Relaxed structures: GdRu2Si2

The amount of Ga in GdRu2Si2 was varied, by putting it in place of one Si atom in cells of 25 and 10 atoms. In each cell the atoms and the lattice relaxed.

Ga substituting for Si in GdRu2Si2 (I4/mmm), 10% Ga, spin-polarized, relaxed in PBEsol:
{"group": "I4", "cell": {"a": 9.3, "c": 9.565}, "sites": [["Ga", "2a", 0, 0, 0.7785], ["Gd", "2a", 0, 0, 0.4007], ["Gd", "8c", 0.1003, 0.699, 0.8998], ["Ru", "4b", 0, 0.5, 0.149], ["Ru", "8c", 0.0997, 0.2008, 0.1519], ["Ru", "8c", 0.1012, 0.2023, 0.6453], ["Si", "2a", 0, 0, 0.0404], ["Si", "8c", 0.1005, 0.6993, 0.5315], ["Si", "8c", 0.1011, 0.6987, 0.267]]}

Ga substituting for Si in GdRu2Si2 (I4/mmm), 10% Ga, spin-polarized, relaxed in HSE06:
{"group": "I4", "cell": {"a": 9.383, "c": 9.526}, "sites": [["Ga", "2a", 0, 0, 0.7732], ["Gd", "2a", 0, 0, 0.4019], ["Gd", "8c", 0.1005, 0.6986, 0.8996], ["Ru", "4b", 0, 0.5, 0.1491], ["Ru", "8c", 0.0995, 0.2004, 0.1516], ["Ru", "8c", 0.1018, 0.2034, 0.6453], ["Si", "2a", 0, 0, 0.0445], ["Si", "8c", 0.1004, 0.6995, 0.5365], ["Si", "8c", 0.1007, 0.699, 0.2625]]}

Ga substituting for Si in GdRu2Si2 (I4/mmm), 25% Ga, spin-polarized, relaxed in PBEsol:
10
Lattice="-2.0891 -2.0891 -4.7816 2.0891 2.0891 -4.7816 4.1868 -4.1868 0" pbc="T T T"
Ga 2.093 -2.093 -8.404
Ru 2.111 -4.206 -7.142
Ru -0.02 -2.076 -7.142
Ru 4.206 -2.111 -7.142
Ru 2.076 0.02 -7.142
Si 0 0 -6.025
Gd 2.093 -2.093 -4.776
Si 0 0 -3.476
Si 2.093 -2.093 -1.347
Gd 0 0 -0.003

Ga substituting for Si in GdRu2Si2 (I4/mmm), 25% Ga, spin-polarized, relaxed in HSE06:
10
Lattice="-2.1177 -2.1177 -4.7326 2.1177 2.1177 -4.7326 4.2403 -4.2403 0" pbc="T T T"
Gd 0 0 -9.456
Ga 2.12 -2.12 -8.257
Ru 2.13 -4.273 -7.065
Ru -0.033 -2.11 -7.065
Ru 4.273 -2.13 -7.065
Ru 2.11 0.033 -7.065
Si 0 0 -6.032
Gd 2.12 -2.12 -4.74
Si 0 0 -3.396
Si 2.12 -2.12 -1.381
